Monoclinic Ca2NbO3 from first principles

This crystal was derived from Ca2VO3 (P-3m1) by replacing V by Nb.

Our DFT code relaxed the cell in PBEsol, with our DFT code's soft PAW datasets, plane waves to 420 eV, Gaussian smearing of 0.1 eV. A copy was also relaxed with the hybrid HSE06 (our DFT code) and the machine-learned potential MACE-MPA-0.

Computing times, on virtual CPUs of a shared Intel Xeon server
Method | k-points | One run
PBEsol (our DFT code) | 10×6×4 | 2 min on 1 CPU
r2SCAN (our DFT code) | 10×6×4 | 81 s on 1 CPU
TASK (VASP) | 10×6×4 | not given
HSE06 (our DFT code) | 10×6×4 | 2.6 min on 6 CPUs
HSEsol (our DFT code) | 10×6×4 | 3.4 min on 6 CPUs
MACE-MPA-0 | n/a | under 1 s on 1 CPU
PBEsol+DMFT (w2dynamics) | 12×12×4 | not given
One run is the wall time to compute the 12-atom cell from scratch, at fixed geometry with those k-points, plus any analysis of its bands, orbitals and charges, which differs between methods. DMFT's k-points and times are for primitive cells, which can have fewer atoms, and one run covers its bands and all the iterations of its loop.

To within 0.02 Å, the relaxed crystal has the higher symmetry P-3m1. A machine-learned potential finds that this structure, once disturbed, distorts and gains at least 56 meV per atom. In a test of crystals so near a higher symmetry, about one in twenty had stopped over 1 meV per atom short of its minimum. HSE06 tends to make a metal's bands too wide and its moments too large, so a GGA is often nearer to measurement. The density of states is a broadened average over interpolated bands, and can be 20% or more from the value at the Fermi level itself. A review of the runs doubts the band gap and density of states from PBEsol (our DFT code), r2SCAN (our DFT code), TASK (VASP), HSE06 (our DFT code) and HSEsol (our DFT code), as a missing or small moment may come from starting with too little spin, or none.

data_Ca2NbO3
_symmetry_space_group_name_H-M 'C2/m'
_symmetry_Int_Tables_number 12
_cell_length_a 5.508
_cell_length_b 3.187
_cell_length_c 8.256
_cell_angle_alpha 90
_cell_angle_beta 90.02
_cell_angle_gamma 90
loop_
_atom_site_label
_atom_site_fract_x
_atom_site_fract_y
_atom_site_fract_z
O1 0 0 0.5
O2 0.667 0 0.1615
Ca1 0.3333 0 0.3284
Nb1 0 0 0

Formation energy (eV/atom): PBEsol gives −2.512, HSE06 gives −2.406
Volume per atom (Å³): PBEsol gives 12.08, HSE06 gives 12.25, MACE-MPA-0 gives 12.72
Bulk modulus (GPa): PBEsol gives 164, MACE-MPA-0 gives 154
Density of states within 0.4 eV of E_F (states/eV per atom): PBEsol gives 0.25, HSE06 gives 0.20
Shear modulus (GPa): PBEsol gives 83, MACE-MPA-0 gives 79
Debye temperature from elasticity (K): PBEsol gives 587, MACE-MPA-0 gives 577

It has no band gap in PBEsol, and the states at the Fermi level are mainly Nb d. It has none in HSE06 or HSEsol either. Dynamical mean-field theory (PBEsol+DMFT in w2dynamics; U = 3.1 eV and J = 0.48 eV on Nb d; a static U of 8 eV on O p) describes the paramagnet at 600 K. Such results depend on U and J, and some true Mott insulators stay metals. The paramagnet is a Fermi liquid. It has a mass enhancement of 1.3 and no large unscreened d moment.

At 0 K, PBEsol finds it unstable, with imaginary vibration at the zone centre (down to 198i cm⁻¹).